Relaxed structures: Pd16Te15Cl

A second Cl atom was put on Te sites at different distances from the first, in Cl-doped PdTe. All runs used one cell of 32 atoms, in which the atoms and the lattice relaxed.

Pd16Te15Cl (P-6m2), relaxed in r2SCAN:
{"group": "P-6m2", "cell": {"a": 8.325, "c": 11.518}, "sites": [["Cl", "1a", 0, 0, 0], ["Pd", "2h", "1/3", "2/3", 0.1243], ["Pd", "2h", "1/3", "2/3", 0.3735], ["Pd", "6n", 0.3315, 0.1657, 0.3755], ["Pd", "6n", 0.3471, 0.1735, 0.127], ["Te", "1b", 0, 0, 0.5], ["Te", "2i", "2/3", "1/3", 0.2557], ["Te", "3j", 0.5012, 0.0024, 0], ["Te", "3k", 0.0016, 0.5008, 0.5], ["Te", "6n", 0.1656, 0.3312, 0.2478]]}

Pd16Te15Cl (P-6m2), relaxed in PBEsol:
{"group": "P-6m2", "cell": {"a": 8.28, "c": 11.251}, "sites": [["Cl", "1a", 0, 0, 0], ["Pd", "2h", "1/3", "2/3", 0.1246], ["Pd", "2h", "1/3", "2/3", 0.3736], ["Pd", "6n", 0.3317, 0.1658, 0.3753], ["Pd", "6n", 0.3434, 0.1717, 0.1261], ["Te", "1b", 0, 0, 0.5], ["Te", "2i", "2/3", "1/3", 0.2541], ["Te", "3j", 0.5008, 0.0015, 0], ["Te", "3k", 0.0013, 0.5006, 0.5], ["Te", "6n", 0.1655, 0.331, 0.2478]]}

Pd8Te7Cl (Cm), close pair, relaxed in r2SCAN:
{"group": "Cm", "cell": {"a": 14.414, "b": 8.268, "c": 11.543, "beta": 91.72}, "sites": [["Cl", "2a", 0.1734, 0, 0.8669], ["Cl", "2a", 0.3266, 0, 0.633], ["Pd", "2a", 0.0005, 0, 0.5028], ["Pd", "2a", 0.0009, 0.5, 0.2458], ["Pd", "2a", 0.0018, 0.5, 0.749], ["Pd", "2a", 0.0128, 0.5, 0.4959], ["Pd", "2a", 0.4871, 0.5, 0.0041], ["Pd", "2a", 0.4983, 0.5, 0.751], ["Pd", "2a", 0.4991, 0.5, 0.2542], ["Pd", "2a", 0.4995, 0, 0.9972], ["Pd", "4b", 0.2464, 0.2568, 0.4984], ["Pd", "4b", 0.25, 0.2417, 0.25], ["Pd", "4b", 0.25, 0.2732, 0.75], ["Pd", "4b", 0.2536, 0.2568, 0.0016], ["Te", "2a", 0.166, 0, 0.3782], ["Te", "2a", 0.1661, 0.5, 0.8785], ["Te", "2a", 0.1699, 0.5, 0.3672], ["Te", "2a", 0.3301, 0.5, 0.1328], ["Te", "2a", 0.3339, 0.5, 0.6215], ["Te", "2a", 0.334, 0, 0.1218], ["Te", "4b", 0.0827, 0.2438, 0.1213], ["Te", "4b", 0.0847, 0.2529, 0.6268], ["Te", "4b", 0.4153, 0.2529, 0.8732], ["Te", "4b", 0.4173, 0.2438, 0.3787]]}

Pd8Te7Cl (Cm), close pair, relaxed in PBEsol:
{"group": "Cm", "cell": {"a": 14.352, "b": 8.215, "c": 11.267, "beta": 91.93}, "sites": [["Cl", "2a", 0.1745, 0, 0.8695], ["Cl", "2a", 0.3254, 0, 0.6304], ["Pd", "2a", 0.0007, 0, 0.5034], ["Pd", "2a", 0.0019, 0, 0.7536], ["Pd", "2a", 0.0022, 0.5, 0.2455], ["Pd", "2a", 0.0136, 0.5, 0.4958], ["Pd", "2a", 0.4863, 0.5, 0.0042], ["Pd", "2a", 0.4978, 0.5, 0.2545], ["Pd", "2a", 0.4981, 0, 0.7464], ["Pd", "2a", 0.4993, 0, 0.9966], ["Pd", "4b", 0.2487, 0.2532, 0.4996], ["Pd", "4b", 0.25, 0.2408, 0.25], ["Pd", "4b", 0.25, 0.2716, 0.75], ["Pd", "4b", 0.2513, 0.2532, 0.0004], ["Te", "2a", 0.1646, 0.5, 0.8779], ["Te", "2a", 0.1655, 0, 0.3782], ["Te", "2a", 0.1715, 0.5, 0.3695], ["Te", "2a", 0.3285, 0.5, 0.1305], ["Te", "2a", 0.3345, 0, 0.1218], ["Te", "2a", 0.3354, 0.5, 0.6221], ["Te", "4b", 0.0823, 0.2434, 0.1221], ["Te", "4b", 0.0849, 0.2519, 0.6279], ["Te", "4b", 0.4151, 0.2519, 0.872], ["Te", "4b", 0.4177, 0.2435, 0.3779]]}

Pd8Te7Cl (Pmm2), middle pair, relaxed in r2SCAN:
{"group": "Pmm2", "cell": {"a": 4.11, "b": 11.551, "c": 7.24}, "sites": [["Cl", "1a", 0, 0, 0.6457], ["Pd", "2g", 0, 0.1259, 0.0104], ["Pd", "2g", 0, 0.374, 0.0019], ["Pd", "2h", 0.5, 0.1289, 0.4865], ["Pd", "2h", 0.5, 0.3761, 0.5057], ["Te", "1b", 0, 0.5, 0.6726], ["Te", "1c", 0.5, 0, 0.1652], ["Te", "1d", 0.5, 0.5, 0.1697], ["Te", "2g", 0, 0.2534, 0.336], ["Te", "2h", 0.5, 0.2444, 0.8329]]}

Pd8Te7Cl (Pmm2), middle pair, relaxed in PBEsol:
{"group": "Pmm2", "cell": {"a": 4.103, "b": 11.257, "c": 7.18}, "sites": [["Cl", "1b", 0, 0.5, 0.346], ["Pd", "2g", 0, 0.1261, 0.9992], ["Pd", "2g", 0, 0.3746, 0.9929], ["Pd", "2h", 0.5, 0.1247, 0.496], ["Pd", "2h", 0.5, 0.3736, 0.5085], ["Te", "1a", 0, 0, 0.3298], ["Te", "1c", 0.5, 0, 0.8312], ["Te", "1d", 0.5, 0.5, 0.8342], ["Te", "2g", 0, 0.2489, 0.6644], ["Te", "2h", 0.5, 0.2549, 0.1684]]}

Pd8Te7Cl (P-3m1), far pair, relaxed in r2SCAN:
{"group": "P-3m1", "cell": {"a": 8.286, "c": 11.567}, "sites": [["Cl", "2d", "1/3", "2/3", 0.1615], ["Pd", "1a", 0, 0, 0], ["Pd", "1b", 0, 0, 0.5], ["Pd", "2c", 0, 0, 0.2463], ["Pd", "3e", 0, 0.5, 0], ["Pd", "3f", 0, 0.5, 0.5], ["Pd", "6i", 0.0112, 0.5056, 0.748], ["Te", "2d", "1/3", "2/3", 0.6302], ["Te", "6i", 0.1649, 0.3299, 0.378], ["Te", "6i", 0.1707, 0.3414, 0.8842]]}

Pd8Te7Cl (P-3m1), far pair, relaxed in PBEsol:
{"group": "P-3m1", "cell": {"a": 8.245, "c": 11.273}, "sites": [["Cl", "2d", "1/3", "2/3", 0.1587], ["Pd", "1a", 0, 0, 0], ["Pd", "1b", 0, 0, 0.5], ["Pd", "2c", 0, 0, 0.2467], ["Pd", "3e", 0, 0.5, 0], ["Pd", "3f", 0, 0.5, 0.5], ["Pd", "6i", 0.0076, 0.5038, 0.7492], ["Te", "2d", "1/3", "2/3", 0.6296], ["Te", "6i", 0.1654, 0.3307, 0.3768], ["Te", "6i", 0.1701, 0.3401, 0.8827]]}
